Relaxed structures: AlB5N6

In AlB5N6, every Al atom was replaced by Sc, In or Sb. Each began in the structure of AlB5N6, and the atoms and the lattice relaxed within its symmetry.

AlB5N6 (R32), unstable to distortion according to a learned potential, relaxed in PBE+D3(BJ) (VASP):
{"group": "R32", "cell": {"a": 4.527, "c": 19.285}, "sites": [["Al", "3a", 0, 0, 0], ["B", "6c", 0, 0, 0.3333], ["B", "9e", 0, 0.3331, 0.5], ["N", "9d", 0, 0.3818, 0], ["N", "9e", 0, 0.6663, 0.5]]}

SbB5N6 (R32), held on the lattice of AlB5N6, relaxed in PBE+D3(BJ) (VASP):
{"group": "R32", "cell": {"a": 4.527, "c": 19.285}, "sites": [["B", "6c", 0, 0, 0.3336], ["B", "9e", 0, 0.3334, 0.5], ["N", "9d", 0, 0.4391, 0], ["N", "9e", 0, 0.667, 0.5], ["Sb", "3a", 0, 0, 0]]}
